Relaxed structures: ZrVPt2Si2

In ZrVPt2Si2, the spins of the V atoms were started parallel, alternating in sign from one plane of V to the next, or absent. Indices refer to the conventional cell of the ordered crystal (Pmn21). The atoms, the lattice and the sizes of the moments relaxed in each state.

ZrVPt2Si2 (Pmn21), spins ferromagnetic, relaxed in PBE (VASP):
{"group": "Pmn2_1", "cell": {"a": 3.882, "b": 6.435, "c": 7.438}, "sites": [["Pt", "2a", 0, 0.1004, 0.9375], ["Pt", "2a", 0, 0.6007, 0.5643], ["Si", "2a", 0, 0.0013, 0.6266], ["Si", "2a", 0, 0.4776, 0.8761], ["V", "2a", 0, 0.7182, 0.1714], ["Zr", "2a", 0, 0.2276, 0.3242]]}

ZrVPt2Si2 (Pmn21), spins alternating (001) planes, relaxed in PBE (VASP):
{"group": "Pmn2_1", "cell": {"a": 3.887, "b": 6.438, "c": 7.43}, "sites": [["Pt", "2a", 0, 0.4007, 0.5639], ["Pt", "2a", 0, 0.8994, 0.9373], ["Si", "2a", 0, 0.0001, 0.6264], ["Si", "2a", 0, 0.5222, 0.8766], ["V", "2a", 0, 0.2822, 0.1714], ["Zr", "2a", 0, 0.7727, 0.3244]]}

ZrVPt2Si2 (Pmn21), no spin, relaxed in PBE (VASP):
{"group": "Pmn2_1", "cell": {"a": 3.844, "b": 6.464, "c": 7.444}, "sites": [["Pt", "2a", 0, 0.0975, 0.9389], ["Pt", "2a", 0, 0.6021, 0.5636], ["Si", "2a", 0, 0.0015, 0.6281], ["Si", "2a", 0, 0.4743, 0.874], ["V", "2a", 0, 0.717, 0.1693], ["Zr", "2a", 0, 0.2281, 0.3261]]}
